Crystal record: SrMg2Pd (R3m)

SrMg2Pd was built from SrMg2Pt (R3m) by replacing Pt by Pd.

How was it computed?
Structure relaxed by r2SCAN in our DFT code. Relaxed separately: PBEsol (our DFT code).

Computing times, on virtual CPUs of a shared AMD EPYC server
Method | k-points | One run
r2SCAN (our DFT code) | 10×10×10 | 69 s on 1 CPU
PBEsol (our DFT code) | 10×10×10 | 33 s on 1 CPU
v2-sregTM (VASP) | 10×10×10 | not given
r2SCAN+SOC (our DFT code) | 10×10×10 | 2.5 min on 1 CPU
HSE06 (our DFT code) | 8×8×8 | 47 s on 6 CPUs
One run is the wall time to compute the 4-atom cell from scratch, at fixed geometry with those k-points, plus any analysis of its bands, orbitals and charges, which differs between methods.

The plasma energy is the unscreened one, from the bands' slopes on the Fermi surface, which was sampled on a fine grid of its own, and not on the k-mesh. It is not the plasmon's energy, which is shifted by transitions between bands. Among metals that have been measured, Drude fits to optical data mostly come within 10% of such values for simple and noble metals. They are up to about 40% lower for transition metals and their compounds, and lower still for strongly correlated ones. The mean over directions is a root mean square. The product ρλ of resistivity and mean free path follows from the Fermi surface alone, which was sampled on a fine grid of its own, and not on the k-mesh. It assumes one mean free path λ for all electrons, and gives neither ρ nor λ by itself. The smaller it is, the less resistivity a thin film's or wire's surfaces add. As a guide to real films it is rough: among metals that have been measured, fits to resistivity against thickness match it for some, and are larger for most, at times tenfold. The mean over directions is a harmonic one, and can be far from the value in any one direction: here the values in the basal plane and along c differ by a factor of up to 1.5.

Where are the atoms?
The crystal is trigonal (R3m). Its primitive cell in JSON:
{"lattice_angstrom": [[4.6926, 0.0, 0.0], [-2.3463, -4.0639, 0.0], [0.0, 2.7093, -5.6837]], "species": ["Mg", "Mg", "Sr", "Pd"], "fractional": [[0.1971, 0.3942, 0.5914], [0.4709, 0.9419, 0.4128], [0.9994, 0.9988, 0.9981], [0.8127, 0.6255, 0.4382]]}

What is known of its stability?
At 0 K, PBEsol finds an imaginary vibration in a supercell of 256 atoms, which may only come from too few k-points.

What does the calculation predict?
Property | r2SCAN | PBEsol
Formation energy (eV/atom) | −0.354 | −0.333
Volume per atom (Å³) | 27.10 | 26.19
Drude plasma energy (mean over directions), in eV | 5.23 | 5.15
Resistivity times mean free path, ρλ (mean over directions), in 10⁻¹⁶ Ω m² | 13.4 | 13.3

It has no band gap in r2SCAN. It has none in HSE06 either.

What has been measured?
A sample of this composition has been made, with a cell that fits Cmcm (Kersting et al., 2013).